Orthorhombic MnCoNi2 from first principles

The starting structure is that of MnNi3 (Pm-3m), with 1/3 of the Ni replaced by Co in one ordered arrangement.

Method
The geometry is from PBEsol (VASP, 500 eV cutoff) under symmetry constraints. Single-point runs followed with LAK (VASP). Values from the machine-learned potential PET-OMat-S follow a separate relaxation.

Computing times, on virtual CPUs of a shared server
Method | k-points | One run
PBEsol (VASP) | 9×9×3 | 3.5 min on 16 CPUs
LAK (VASP) | 9×9×3 | 15 min on 16 CPUs
PET-OMat-S | n/a | under 1 s on 1 CPU
One run is the wall time to compute the 12-atom cell from scratch, at fixed geometry with those k-points, plus any analysis of its bands, orbitals and charges, which differs between methods.

The density of states is a broadened average over interpolated bands, and can be 20% or more from the value at the Fermi level itself. The formation energy's elemental references include antiferromagnetic fcc Mn. The spins were started parallel, and another order may lie lower.

Structure
Orthorhombic, Pmm2 (No. 25), with a = 3.478 Å, b = 3.496 Å, c = 10.422 Å
Mn 1a (0, 0, 0.0031), 1a (0, 0, 0.3325), 1a (0, 0, 0.6648)
Co 1b (0, 1/2, 0.1653), 1d (1/2, 1/2, 0.0020), 1c (1/2, 0, 0.4978)
Ni 1c (1/2, 0, 0.1677), 1b (0, 1/2, 0.4985), 1d (1/2, 1/2, 0.3329), 1c (1/2, 0, 0.8348), 1b (0, 1/2, 0.8349), 1d (1/2, 1/2, 0.6656)

Stability
At 0 K, PET-OMat-S finds no imaginary vibration in a supercell of 48 atoms.

Properties
Property | PBEsol | PET-OMat-S | LAK
Formation energy (eV/atom) | −0.023 | −0.052 | n/a
Spin moment per atom (μB) | 1.09 | n/a | 1.68
Volume per atom (Å³) | 10.56 | 11.20 | n/a
Bulk modulus (GPa) | n/a | 153 | n/a
Density of states within 0.4 eV of E_F (states/eV per atom) | 1.29 | n/a | 0.53

It has no band gap in PBEsol, and the states at the Fermi level are mainly Ni d, Co d and Mn d. In Quantum ESPRESSO, PBEsol gives a spin moment per atom of 1.18 μB.